Relaxed structures from a DFT study of Cr on Al's site in Al2O3 (R-3c); neutral

They can include metastable forms, forms that only their symmetry keeps from distorting, and reference structures, such as a clean host or a free molecule. Many lattices were held, and may come from another functional.

A supercell with the defect (31 Al, 1 Cr and 48 O atoms, net moment 3 μB), relaxed in r2SCAN:
80
Lattice="-4.7539 -8.2341 0 -9.5079 0 0 -4.7539 -2.7447 -8.6536" pbc="T T T"
Al -14.262 -8.234 -8.414
Al -9.511 -8.223 -8.42
Al -11.874 -4.119 -8.42
Al -7.139 -4.125 -8.42
O -13.355 -9.601 -7.571
O -8.55 -9.552 -7.592
O -15.899 -8.334 -7.571
O -11.156 -8.346 -7.57
O -13.532 -6.764 -7.572
O -8.778 -6.743 -7.574
O -10.961 -5.494 -7.575
O -6.209 -5.488 -7.57
O -13.505 -4.288 -7.591
O -8.785 -4.228 -7.574
O -11.159 -2.632 -7.571
O -6.469 -2.627 -7.592
Al -11.883 -6.863 -6.731
Al -7.131 -6.859 -6.731
Al -9.51 -2.746 -6.731
Cr -4.754 -2.745 -6.698
Al -16.628 -9.594 -6.256
Al -11.901 -9.603 -6.256
Al -14.257 -5.505 -6.256
Al -9.508 -5.489 -6.252
O -14.987 -9.718 -5.406
O -10.265 -9.699 -5.375
O -12.616 -8.122 -5.406
O -7.86 -8.122 -5.407
O -15.183 -6.865 -5.406
O -10.429 -6.86 -5.408
O -12.611 -5.603 -5.406
O -7.86 -5.603 -5.408
O -10.236 -4.008 -5.409
O -5.485 -4.041 -5.376
O -12.775 -2.729 -5.375
O -8.053 -2.746 -5.406
Al -14.262 -8.234 -4.563
Al -9.505 -8.222 -4.559
Al -11.876 -4.126 -4.559
Al -7.143 -4.121 -4.559
Al -11.887 -6.863 -4.087
Al -7.129 -6.862 -4.087
Al -9.509 -2.742 -4.087
Al -4.754 -2.744 -4.064
O -10.966 -8.23 -3.239
O -6.21 -8.234 -3.244
O -13.533 -6.973 -3.243
O -8.78 -6.97 -3.247
O -11.155 -5.378 -3.247
O -6.406 -5.38 -3.239
O -8.589 -4.118 -3.247
O -3.831 -4.117 -3.242
O -11.152 -2.855 -3.239
O -6.403 -2.858 -3.241
O -8.781 -1.259 -3.244
O -4.027 -1.258 -3.242
Al -9.508 -5.489 -2.404
Al -4.751 -5.491 -2.404
Al -7.134 -1.374 -2.404
Al -2.377 -1.369 -2.404
Al -14.262 -8.234 -1.918
Al -9.512 -8.233 -1.923
Al -11.883 -4.114 -1.923
Al -7.13 -4.12 -1.923
O -12.613 -8.347 -1.078
O -7.866 -8.347 -1.092
O -5.482 -6.751 -1.079
O -10.238 -6.75 -1.084
O -12.803 -5.484 -1.092
O -8.053 -5.491 -1.084
O -10.234 -4.23 -1.084
O -5.481 -4.229 -1.082
O -7.856 -2.64 -1.093
O -3.107 -2.634 -1.082
O -10.429 -1.372 -1.078
O -5.675 -1.374 -1.082
Al -11.884 -6.855 -0.246
Al -7.138 -6.864 -0.246
Al -9.502 -2.75 -0.246
Al -4.754 -2.745 -0.239

A supercell with the defect (63 Al, 1 Cr and 96 O atoms, net moment 3 μB), relaxed in r2SCAN:
160
Lattice="9.5079 -5.4894 -4.3268 0 10.9788 -4.3268 9.5079 5.4894 4.3268" pbc="T T T"
Cr 9.508 5.489 -6.697
Al 9.512 2.73 -6.256
Al 7.116 6.866 -6.256
Al 11.896 6.873 -6.256
O 8.779 -1.481 -5.409
O 8.586 1.368 -5.409
O 6.4 2.632 -5.407
O 11.159 2.633 -5.408
O 8.778 4.194 -5.374
O 6.209 5.487 -5.408
O 10.995 5.505 -5.374
O 4.026 6.749 -5.409
O 8.751 6.77 -5.374
O 13.538 6.752 -5.409
O 6.399 8.348 -5.409
O 11.156 8.347 -5.408
Al 9.509 0.002 -4.567
Al 7.119 4.113 -4.557
Al 11.895 4.109 -4.557
Al 4.755 8.232 -4.567
Al 9.51 8.247 -4.557
Al 14.259 8.234 -4.567
Al 9.503 -2.733 -4.094
Al 7.13 1.371 -4.086
Al 11.885 1.371 -4.088
Al 4.753 5.49 -4.088
Al 9.508 5.489 -4.061
Al 14.263 5.49 -4.086
Al 2.389 9.604 -4.094
Al 7.13 9.608 -4.086
Al 11.886 9.607 -4.089
Al 16.631 9.597 -4.094
O 10.467 -4.062 -3.265
O 0.757 9.435 -3.265
O 17.3 11.095 -3.265
O 7.858 -2.856 -3.243
O 5.482 -1.259 -3.246
O 10.236 -1.254 -3.248
O 8.051 0 -3.245
O 12.806 0.001 -3.247
O 5.482 1.262 -3.245
O 10.236 1.264 -3.246
O 3.107 2.856 -3.248
O 7.855 2.853 -3.239
O 12.613 2.854 -3.245
O 5.673 4.118 -3.245
O 10.431 4.116 -3.237
O 15.182 4.116 -3.245
O 3.106 5.378 -3.247
O 7.857 5.376 -3.237
O 12.618 5.376 -3.239
O 5.485 6.972 -3.246
O 10.235 6.975 -3.237
O 14.99 6.972 -3.245
O 3.304 8.23 -3.248
O 8.051 8.239 -3.239
O 12.803 8.232 -3.246
O 17.56 8.233 -3.243
O 5.483 9.496 -3.245
O 10.237 9.496 -3.245
O 14.983 9.491 -3.248
O 3.106 11.091 -3.243
O 7.86 11.09 -3.245
O 12.612 11.089 -3.247
Al 7.131 -1.371 -2.403
Al 11.884 -1.37 -2.406
Al 4.753 2.745 -2.404
Al 9.507 2.744 -2.401
Al 14.262 2.744 -2.404
Al 2.379 6.861 -2.406
Al 7.13 6.863 -2.401
Al 11.886 6.861 -2.401
Al 16.638 6.861 -2.403
Al 4.755 10.978 -2.403
Al 9.508 10.979 -2.404
Al 14.26 10.977 -2.406
Al 4.754 0 -1.925
Al 9.508 0.001 -1.924
Al 14.258 0 -1.927
Al 2.379 4.12 -1.927
Al 7.131 4.117 -1.918
Al 11.885 4.117 -1.918
Al 16.638 4.117 -1.925
Al 4.755 8.234 -1.924
Al 9.508 8.234 -1.918
Al 14.261 8.233 -1.924
Al 11.886 12.348 -1.927
Al 7.131 12.351 -1.925
O 3.835 -1.373 -1.083
O 8.587 -1.369 -1.08
O 13.34 -1.371 -1.082
O 1.65 -0.111 -1.079
O 6.402 -0.11 -1.082
O 11.156 -0.11 -1.084
O 15.903 -0.112 -1.093
O 4.027 1.484 -1.083
O 8.78 1.484 -1.081
O 13.531 1.484 -1.086
O 18.287 1.485 -1.079
O 6.211 2.744 -1.081
O 10.964 2.745 -1.08
O 15.717 2.746 -1.083
O 1.459 2.752 -1.093
O 4.027 4.008 -1.085
O 8.78 4.006 -1.079
O 13.533 4.007 -1.081
O 1.65 5.601 -1.082
O 6.403 5.601 -1.08
O 11.156 5.6 -1.079
O 15.91 5.6 -1.082
O 3.834 6.862 -1.084
O 8.587 6.862 -1.079
O 13.341 6.862 -1.081
O 6.403 8.123 -1.081
O 11.157 8.122 -1.08
O 4.029 9.716 -1.08
O 8.779 9.717 -1.081
O 13.533 9.717 -1.084
O 6.211 10.978 -1.082
O 10.965 10.976 -1.086
O 8.779 12.238 -1.083
O 6.401 13.833 -1.083
O 11.161 13.829 -1.093
O 8.586 15.095 -1.079
Al 2.38 1.381 -0.247
Al 7.132 1.372 -0.24
Al 11.884 1.372 -0.242
Al 16.63 1.371 -0.247
Al 4.754 5.49 -0.242
Al 9.508 5.489 -0.235
Al 14.262 5.49 -0.24
Al 7.13 9.606 -0.24
Al 11.885 9.606 -0.242
Al 9.514 13.717 -0.247
Al 4.759 2.747 0.239
Al 9.508 2.744 0.242
Al 14.257 2.748 0.239
Al 7.131 6.862 0.242
Al 11.885 6.862 0.242
Al 9.507 10.973 0.239
O 5.676 1.372 1.081
O 10.428 1.37 1.079
O 15.166 1.381 1.082
O 3.121 2.643 1.082
O 7.859 2.634 1.082
O 12.611 2.634 1.078
O 5.484 4.23 1.078
O 10.235 4.228 1.083
O 8.052 5.491 1.083
O 12.805 5.489 1.082
O 10.237 6.749 1.083
O 5.481 6.752 1.079
O 7.86 8.345 1.082
O 10.429 9.604 1.078
O 7.857 10.867 1.081
O 10.237 12.444 1.082
Al 7.13 4.12 1.921
Al 11.883 4.115 1.921
Al 9.511 8.234 1.921
Al 9.508 5.489 2.409

A supercell with the defect (31 Al, 1 Cr and 48 O atoms, net moment 3 μB), relaxed in HSE06:
80
Lattice="-4.7509 -8.2288 0 -9.5018 0 0 -4.7509 -2.7429 -8.6486" pbc="T T T"
Al -14.253 -8.229 -8.408
Al -9.504 -8.218 -8.414
Al -11.867 -4.117 -8.414
Al -7.134 -4.121 -8.414
O -13.346 -9.595 -7.567
O -8.547 -9.549 -7.587
O -15.889 -8.329 -7.567
O -11.149 -8.34 -7.566
O -13.523 -6.759 -7.567
O -8.773 -6.739 -7.57
O -10.953 -5.49 -7.57
O -6.205 -5.484 -7.566
O -13.498 -4.281 -7.587
O -8.779 -4.226 -7.569
O -11.152 -2.63 -7.567
O -6.461 -2.625 -7.588
Al -11.875 -6.858 -6.729
Al -7.127 -6.855 -6.729
Al -9.504 -2.744 -6.729
Cr -4.751 -2.744 -6.691
Al -16.617 -9.588 -6.252
Al -11.894 -9.596 -6.252
Al -14.248 -5.503 -6.252
Al -9.502 -5.486 -6.248
O -14.977 -9.712 -5.403
O -10.256 -9.695 -5.376
O -12.608 -8.116 -5.404
O -7.855 -8.117 -5.404
O -15.174 -6.861 -5.403
O -10.422 -6.856 -5.405
O -12.603 -5.599 -5.404
O -7.855 -5.599 -5.405
O -10.229 -4.005 -5.406
O -5.481 -4.036 -5.377
O -12.77 -2.729 -5.376
O -8.048 -2.745 -5.404
Al -14.253 -8.229 -4.562
Al -9.5 -8.218 -4.558
Al -11.869 -4.122 -4.558
Al -7.137 -4.118 -4.558
Al -11.879 -6.859 -4.084
Al -7.125 -6.858 -4.084
Al -9.503 -2.741 -4.084
Al -4.751 -2.743 -4.058
O -10.959 -8.226 -3.238
O -6.206 -8.228 -3.243
O -13.525 -6.968 -3.242
O -8.774 -6.966 -3.245
O -11.148 -5.374 -3.245
O -6.401 -5.376 -3.238
O -8.583 -4.115 -3.246
O -3.828 -4.114 -3.24
O -11.146 -2.854 -3.237
O -6.399 -2.856 -3.24
O -8.775 -1.258 -3.243
O -4.025 -1.257 -3.24
Al -9.502 -5.486 -2.403
Al -4.748 -5.488 -2.403
Al -7.13 -1.373 -2.403
Al -2.375 -1.368 -2.403
Al -14.253 -8.229 -1.916
Al -9.506 -8.228 -1.921
Al -11.875 -4.112 -1.921
Al -7.125 -4.118 -1.921
O -12.605 -8.343 -1.079
O -7.861 -8.342 -1.092
O -10.231 -6.745 -1.084
O -5.478 -6.747 -1.079
O -12.795 -5.48 -1.092
O -8.047 -5.488 -1.083
O -10.227 -4.227 -1.083
O -5.477 -4.227 -1.081
O -7.851 -2.638 -1.092
O -3.105 -2.632 -1.082
O -10.423 -1.371 -1.079
O -5.671 -1.373 -1.081
Al -11.877 -6.851 -0.246
Al -7.133 -6.861 -0.246
Al -9.496 -2.747 -0.246
Al -4.751 -2.743 -0.24

A supercell with the defect (31 Al, 1 Cr and 48 O atoms, net moment 3 μB), relaxed in PBEsol:
80
Lattice="-4.7727 -8.2666 0 -9.5455 0 0 -4.7727 -2.7555 -8.6721" pbc="T T T"
Al -14.319 -8.266 -8.43
Al -9.549 -8.258 -8.433
Al -11.923 -4.134 -8.433
Al -7.164 -4.14 -8.433
O -13.403 -9.64 -7.589
O -8.588 -9.598 -7.603
O -15.965 -8.37 -7.589
O -11.201 -8.38 -7.587
O -13.587 -6.786 -7.589
O -8.815 -6.769 -7.59
O -11.003 -5.515 -7.591
O -6.232 -5.51 -7.588
O -13.563 -4.297 -7.602
O -8.819 -4.246 -7.59
O -11.203 -2.64 -7.588
O -6.485 -2.636 -7.603
Al -11.931 -6.89 -6.749
Al -7.159 -6.887 -6.749
Al -9.547 -2.756 -6.749
Cr -4.772 -2.757 -6.707
Al -16.698 -9.635 -6.268
Al -11.943 -9.642 -6.268
Al -14.314 -5.522 -6.267
Al -9.546 -5.511 -6.263
O -15.046 -9.758 -5.419
O -10.301 -9.742 -5.39
O -12.665 -8.153 -5.419
O -7.89 -8.153 -5.419
O -15.245 -6.891 -5.419
O -10.472 -6.887 -5.419
O -12.66 -5.627 -5.419
O -7.89 -5.627 -5.42
O -5.505 -4.051 -5.391
O -10.275 -4.022 -5.421
O -8.087 -2.756 -5.419
O -12.831 -2.742 -5.39
Al -14.318 -8.267 -4.578
Al -9.541 -8.255 -4.573
Al -11.924 -4.143 -4.573
Al -7.172 -4.136 -4.573
Al -11.934 -6.891 -4.093
Al -7.156 -6.889 -4.093
Al -9.547 -2.753 -4.093
Al -4.773 -2.755 -4.073
O -6.232 -8.266 -3.252
O -13.588 -7.002 -3.251
O -8.814 -6.999 -3.253
O -11.201 -5.398 -3.254
O -8.621 -4.134 -3.254
O -8.817 -1.262 -3.251
O -11.007 -8.264 -3.248
O -6.432 -5.398 -3.248
O -3.845 -4.133 -3.25
O -11.199 -2.869 -3.247
O -6.43 -2.87 -3.249
O -4.043 -1.261 -3.25
Al -9.545 -5.511 -2.412
Al -4.771 -5.513 -2.412
Al -7.162 -1.379 -2.412
Al -2.386 -1.375 -2.412
Al -14.318 -8.267 -1.919
Al -9.548 -8.266 -1.924
Al -11.931 -4.131 -1.924
Al -7.158 -4.136 -1.924
O -12.661 -8.382 -1.081
O -7.894 -8.382 -1.093
O -10.277 -6.775 -1.087
O -5.503 -6.776 -1.082
O -12.856 -5.507 -1.093
O -8.086 -5.512 -1.086
O -10.274 -4.249 -1.087
O -5.502 -4.248 -1.085
O -7.887 -2.647 -1.094
O -3.118 -2.643 -1.085
O -10.473 -1.378 -1.081
O -5.699 -1.379 -1.085
Al -11.931 -6.883 -0.249
Al -7.165 -6.891 -0.249
Al -9.541 -2.76 -0.249
Al -4.773 -2.756 -0.243
